Relaxed structures: WAl5

In WAl5, one W atom in 8 was replaced by Si or La. All runs used one cell of 48 atoms, in which the atoms and the lattice relaxed.

Si substituting for W in WAl5 (P6322), 1 in 8, relaxed in r2SCAN:
{"group": "P312", "cell": {"a": 9.728, "c": 8.907}, "sites": [["Al", "1a", 0, 0, 0], ["Al", "1b", 0, 0, 0.5], ["Al", "1d", "1/3", "2/3", 0.5], ["Al", "1e", "2/3", "1/3", 0], ["Al", "3j", 0.1671, 0.3342, 0], ["Al", "3j", 0.5003, 0.0006, 0], ["Al", "3k", 0.0094, 0.5047, 0.5], ["Al", "3k", 0.3274, 0.1637, 0.5], ["Al", "6l", 0.0033, 0.1691, 0.7517], ["Al", "6l", 0.1722, 0.4986, 0.7522], ["Al", "6l", 0.3367, 0.0049, 0.2507], ["Al", "6l", 0.4987, 0.1696, 0.7519], ["Si", "1f", "2/3", "1/3", 0.5], ["W", "1c", "1/3", "2/3", 0], ["W", "3j", 0.3303, 0.1652, 0], ["W", "3k", 0.1667, 0.3334, 0.5]]}

Si substituting for W in WAl5 (P6322), 1 in 8, relaxed in PBEsol:
{"group": "P312", "cell": {"a": 9.747, "c": 8.906}, "sites": [["Al", "1b", 0, 0, 0.5], ["Al", "1c", "1/3", "2/3", 0], ["Al", "1d", "1/3", "2/3", 0.5], ["Al", "1e", "2/3", "1/3", 0], ["Al", "3j", 0.1663, 0.3326, 0], ["Al", "3j", 0.3339, 0.1669, 0], ["Al", "3k", 0.0065, 0.5033, 0.5], ["Al", "3k", 0.3229, 0.1614, 0.5], ["Al", "6l", 0.008, 0.1683, 0.2477], ["Al", "6l", 0.1672, 0.4971, 0.2483], ["Al", "6l", 0.3389, 0.0034, 0.7492], ["Al", "6l", 0.503, 0.1652, 0.2479], ["Si", "1f", "2/3", "1/3", 0.5], ["W", "1a", 0, 0, 0], ["W", "3j", 0.0032, 0.5016, 0], ["W", "3k", 0.1666, 0.3332, 0.5]]}

Si substituting for W in WAl5 (P6322), 1 in 8, relaxed in r2SCAN+SOC:
{"group": "P312", "cell": {"a": 9.727, "c": 8.907}, "sites": [["Al", "1b", 0, 0, 0.5], ["Al", "1c", "1/3", "2/3", 0], ["Al", "1d", "1/3", "2/3", 0.5], ["Al", "1e", "2/3", "1/3", 0], ["Al", "3j", 0.1696, 0.3392, 0], ["Al", "3j", 0.3426, 0.1713, 0], ["Al", "3k", 0.3326, 0.1663, 0.5], ["Al", "3k", 0.5004, 0.0008, 0.5], ["Al", "6l", 0.0015, 0.3299, 0.7507], ["Al", "6l", 0.0042, 0.1679, 0.2518], ["Al", "6l", 0.1642, 0.5008, 0.2516], ["Al", "6l", 0.5055, 0.1653, 0.2521], ["Si", "1a", 0, 0, 0], ["W", "1f", "2/3", "1/3", 0.5], ["W", "3j", 0.5, 0.0001, 0], ["W", "3k", 0.1681, 0.3363, 0.5]]}

Si substituting for W in WAl5 (P6322), 1 in 8, relaxed in HSE06:
{"group": "P312", "cell": {"a": 9.759, "c": 8.91}, "sites": [["Al", "1b", 0, 0, 0.5], ["Al", "1c", "1/3", "2/3", 0], ["Al", "1e", "2/3", "1/3", 0], ["Al", "1f", "2/3", "1/3", 0.5], ["Al", "3j", 0.1669, 0.3339, 0], ["Al", "3j", 0.3326, 0.1663, 0], ["Al", "3k", 0.1607, 0.3214, 0.5], ["Al", "3k", 0.5035, 0.0069, 0.5], ["Al", "6l", 0.0042, 0.3398, 0.2511], ["Al", "6l", 0.1649, 0.5031, 0.7524], ["Al", "6l", 0.1686, 0.0092, 0.7524], ["Al", "6l", 0.497, 0.1677, 0.7518], ["Si", "1d", "1/3", "2/3", 0.5], ["W", "1a", 0, 0, 0], ["W", "3j", 0.5019, 0.0038, 0], ["W", "3k", 0.3331, 0.1665, 0.5]]}

La substituting for W in WAl5 (P6322), 1 in 8, relaxed in r2SCAN:
{"group": "P312", "cell": {"a": 9.844, "c": 8.973}, "sites": [["Al", "1b", 0, 0, 0.5], ["Al", "1c", "1/3", "2/3", 0], ["Al", "1d", "1/3", "2/3", 0.5], ["Al", "1e", "2/3", "1/3", 0], ["Al", "3j", 0.1754, 0.3508, 0], ["Al", "3j", 0.3518, 0.1759, 0], ["Al", "3k", 0.338, 0.169, 0.5], ["Al", "3k", 0.5, 0.0001, 0.5], ["Al", "6l", 0.0015, 0.3217, 0.7547], ["Al", "6l", 0.0038, 0.1774, 0.2617], ["Al", "6l", 0.1634, 0.5055, 0.253], ["Al", "6l", 0.5087, 0.165, 0.2529], ["La", "1a", 0, 0, 0], ["W", "1f", "2/3", "1/3", 0.5], ["W", "3j", 0.5005, 0.001, 0], ["W", "3k", 0.1703, 0.3406, 0.5]]}

La substituting for W in WAl5 (P6322), 1 in 8, relaxed in PBEsol:
{"group": "P312", "cell": {"a": 9.853, "c": 8.971}, "sites": [["Al", "1b", 0, 0, 0.5], ["Al", "1c", "1/3", "2/3", 0], ["Al", "1e", "2/3", "1/3", 0], ["Al", "1f", "2/3", "1/3", 0.5], ["Al", "3j", 0.1643, 0.3285, 0], ["Al", "3j", 0.3335, 0.1668, 0], ["Al", "3k", 0.1576, 0.3153, 0.5], ["Al", "3k", 0.5085, 0.017, 0.5], ["Al", "6l", 0.0109, 0.3462, 0.2544], ["Al", "6l", 0.1565, 0.4939, 0.7617], ["Al", "6l", 0.1686, 0.0112, 0.753], ["Al", "6l", 0.4964, 0.1714, 0.7529], ["La", "1d", "1/3", "2/3", 0.5], ["W", "1a", 0, 0, 0], ["W", "3j", 0.5036, 0.0072, 0], ["W", "3k", 0.3324, 0.1662, 0.5]]}

La substituting for W in WAl5 (P6322), 1 in 8, relaxed in r2SCAN+SOC:
{"group": "P312", "cell": {"a": 9.843, "c": 8.974}, "sites": [["Al", "1a", 0, 0, 0], ["Al", "1b", 0, 0, 0.5], ["Al", "1d", "1/3", "2/3", 0.5], ["Al", "1e", "2/3", "1/3", 0], ["Al", "3j", 0.0047, 0.5023, 0], ["Al", "3j", 0.1667, 0.3334, 0], ["Al", "3k", 0.0184, 0.5092, 0.5], ["Al", "3k", 0.316, 0.158, 0.5], ["Al", "6l", 0.0087, 0.17, 0.753], ["Al", "6l", 0.1754, 0.4983, 0.7529], ["Al", "6l", 0.3448, 0.0131, 0.2547], ["Al", "6l", 0.4893, 0.1598, 0.7616], ["La", "1f", "2/3", "1/3", 0.5], ["W", "1c", "1/3", "2/3", 0], ["W", "3j", 0.3262, 0.1631, 0], ["W", "3k", 0.1671, 0.3343, 0.5]]}

La substituting for W in WAl5 (P6322), 1 in 8, relaxed in HSE06:
{"group": "P312", "cell": {"a": 9.873, "c": 8.972}, "sites": [["Al", "1b", 0, 0, 0.5], ["Al", "1c", "1/3", "2/3", 0], ["Al", "1d", "1/3", "2/3", 0.5], ["Al", "1e", "2/3", "1/3", 0], ["Al", "3j", 0.1751, 0.3503, 0], ["Al", "3j", 0.3518, 0.1759, 0], ["Al", "3k", 0.0005, 0.5002, 0.5], ["Al", "3k", 0.3381, 0.169, 0.5], ["Al", "6l", 0.0017, 0.3208, 0.7554], ["Al", "6l", 0.0046, 0.1778, 0.2616], ["Al", "6l", 0.163, 0.5052, 0.2528], ["Al", "6l", 0.509, 0.1645, 0.2531], ["La", "1a", 0, 0, 0], ["W", "1f", "2/3", "1/3", 0.5], ["W", "3j", 0.5007, 0.0014, 0], ["W", "3k", 0.1706, 0.3411, 0.5]]}

La substituting for W in WAl5 (P6322), 1 in 8, relaxed in HISS:
{"group": "P312", "cell": {"a": 9.839, "c": 8.943}, "sites": [["Al", "1a", 0, 0, 0], ["Al", "1b", 0, 0, 0.5], ["Al", "1d", "1/3", "2/3", 0.5], ["Al", "1e", "2/3", "1/3", 0], ["Al", "3j", 0.0046, 0.5023, 0], ["Al", "3j", 0.1665, 0.333, 0], ["Al", "3k", 0.0188, 0.5094, 0.5], ["Al", "3k", 0.3162, 0.1581, 0.5], ["Al", "6l", 0.0091, 0.1703, 0.7529], ["Al", "6l", 0.1755, 0.4979, 0.7531], ["Al", "6l", 0.3462, 0.0145, 0.2556], ["Al", "6l", 0.4887, 0.16, 0.7615], ["La", "1f", "2/3", "1/3", 0.5], ["W", "1c", "1/3", "2/3", 0], ["W", "3j", 0.3255, 0.1627, 0], ["W", "3k", 0.1674, 0.3349, 0.5]]}
